Relaxed structures: TiO2

Biaxial strain was applied to TiO2 in the (100) plane. Positive strain is tensile. The atoms and the rest of the lattice relaxed, so that the only stress is the imposed one.

TiO2 (I41/amd), -1.5% biaxial strain in the (100) plane, relaxed in r2SCAN (our DFT code):
{"group": "Imma", "cell": {"a": 3.721, "b": 3.826, "c": 9.44}, "sites": [["O", "4e", 0, 0.25, 0.1658], ["O", "4e", 0, 0.25, 0.5841], ["Ti", "4e", 0, 0.25, 0.3778]]}

TiO2 (I41/amd), -1.5% biaxial strain in the (100) plane, relaxed in PBEsol (Quantum ESPRESSO):
{"group": "Imma", "cell": {"a": 3.716, "b": 3.821, "c": 9.409}, "sites": [["O", "4e", 0, 0.25, 0.3345], ["O", "4e", 0, 0.25, 0.9154], ["Ti", "4e", 0, 0.25, 0.1221]]}

TiO2 (I41/amd), +1.5% biaxial strain in the (100) plane, relaxed in r2SCAN (our DFT code):
{"group": "Imma", "cell": {"a": 3.73, "b": 3.835, "c": 9.727}, "sites": [["O", "4e", 0, 0.25, 0.331], ["O", "4e", 0, 0.25, 0.9198], ["Ti", "4e", 0, 0.25, 0.1221]]}

TiO2 (I41/amd), +1.5% biaxial strain in the (100) plane, relaxed in PBEsol (Quantum ESPRESSO):
{"group": "Imma", "cell": {"a": 3.724, "b": 3.829, "c": 9.695}, "sites": [["O", "4e", 0, 0.25, 0.3311], ["O", "4e", 0, 0.25, 0.9193], ["Ti", "4e", 0, 0.25, 0.122]]}

TiO2 (I41/amd), +3% biaxial strain in the (100) plane, relaxed in r2SCAN (our DFT code):
{"group": "Imma", "cell": {"a": 3.684, "b": 3.891, "c": 9.871}, "sites": [["O", "4e", 0, 0.25, 0.3303], ["O", "4e", 0, 0.25, 0.9219], ["Ti", "4e", 0, 0.25, 0.1193]]}

TiO2 (I41/amd), +3% biaxial strain in the (100) plane, relaxed in PBEsol (Quantum ESPRESSO):
{"group": "Imma", "cell": {"a": 3.679, "b": 3.886, "c": 9.839}, "sites": [["O", "4e", 0, 0.25, 0.3301], ["O", "4e", 0, 0.25, 0.9214], ["Ti", "4e", 0, 0.25, 0.1192]]}

TiO2 (I41/amd), +3% biaxial strain in the (100) plane, other dimensions held, relaxed in r2SCAN (our DFT code):
{"group": "Imma", "cell": {"a": 3.778, "b": 3.891, "c": 9.871}, "sites": [["O", "4e", 0, 0.25, 0.3299], ["O", "4e", 0, 0.25, 0.9219], ["Ti", "4e", 0, 0.25, 0.1219]]}

TiO2 (I41/amd), +3% biaxial strain in the (100) plane, other dimensions held, relaxed in PBEsol (Quantum ESPRESSO):
{"group": "Imma", "cell": {"a": 3.773, "b": 3.886, "c": 9.839}, "sites": [["O", "4e", 0, 0.25, 0.3299], ["O", "4e", 0, 0.25, 0.9215], ["Ti", "4e", 0, 0.25, 0.1218]]}
